Relaxed structures: HfZrTi2Si8

Shear strain was applied to HfZrTi2Si8 between [100] and [001]. The strain is the decrease of the right angle between them, in hundredths of a radian. Indices refer to the conventional cell of the ordered crystal (C222). Only the atoms relaxed in the strained cells.

HfZrTi2Si8 (C222), relaxed in PBE (VASP):
{"group": "C222", "cell": {"a": 4.954, "b": 8.774, "c": 8.489}, "sites": [["Hf", "2c", 0, 0.5, 0.5], ["Si", "4i", 0, 0, 0.34], ["Si", "4j", 0, 0.5, 0.1614], ["Si", "4k", 0.25, 0.25, 0.5928], ["Si", "4k", 0.25, 0.25, 0.9071], ["Ti", "4k", 0.25, 0.25, 0.2511], ["Zr", "2a", 0, 0, 0]]}

HfZrTi2Si8 (C222), +1.2% shear strain between [100] and [001], relaxed in PBEsol (GPAW):
{"group": "C2", "cell": {"a": 4.911, "b": 8.722, "c": 8.404, "beta": 90.69}, "sites": [["Hf", "2b", 0, 0.5006, 0.5], ["Si", "4c", 0.0011, 0, 0.661], ["Si", "4c", 0.0012, 0.5, 0.1618], ["Si", "4c", 0.2499, 0.2501, 0.5918], ["Si", "4c", 0.2499, 0.75, 0.0917], ["Ti", "4c", 0.25, 0.7494, 0.7491], ["Zr", "2a", 0, 0.0005, 0]]}

HfZrTi2Si8 (C222), +2.4% shear strain between [100] and [001], relaxed in PBEsol (GPAW):
{"group": "C2", "cell": {"a": 4.911, "b": 8.722, "c": 8.404, "beta": 91.38}, "sites": [["Hf", "2b", 0, 0.5011, 0.5], ["Si", "4c", 0.0023, 0, 0.6609], ["Si", "4c", 0.0024, 0.5, 0.1617], ["Si", "4c", 0.2497, 0.2502, 0.592], ["Si", "4c", 0.2498, 0.75, 0.0918], ["Ti", "4c", 0.25, 0.7489, 0.7491], ["Zr", "2a", 0, 0.001, 0]]}

HfZrTi2Si8 (C222), +3.6% shear strain between [100] and [001], relaxed in PBEsol (GPAW):
{"group": "C2", "cell": {"a": 4.912, "b": 8.722, "c": 8.405, "beta": 92.06}, "sites": [["Hf", "2b", 0, 0.5017, 0.5], ["Si", "4c", 0.0035, 0, 0.6607], ["Si", "4c", 0.0037, 0.5, 0.1616], ["Si", "4c", 0.2495, 0.2502, 0.5921], ["Si", "4c", 0.2496, 0.75, 0.0919], ["Ti", "4c", 0.25, 0.7483, 0.7491], ["Zr", "2a", 0, 0.0015, 0]]}

HfZrTi2Si8 (C222), +3.6% shear strain between [100] and [001], relaxed in PBE (VASP):
{"group": "C2", "cell": {"a": 4.954, "b": 8.773, "c": 8.491, "beta": 92.06}, "sites": [["Hf", "2b", 0, 0.5017, 0.5], ["Si", "4c", 0.0035, 0, 0.6597], ["Si", "4c", 0.0039, 0.4999, 0.1611], ["Si", "4c", 0.2494, 0.2502, 0.5931], ["Si", "4c", 0.2496, 0.75, 0.0932], ["Ti", "4c", 0.25, 0.7483, 0.749], ["Zr", "2a", 0, 0.0015, 0]]}
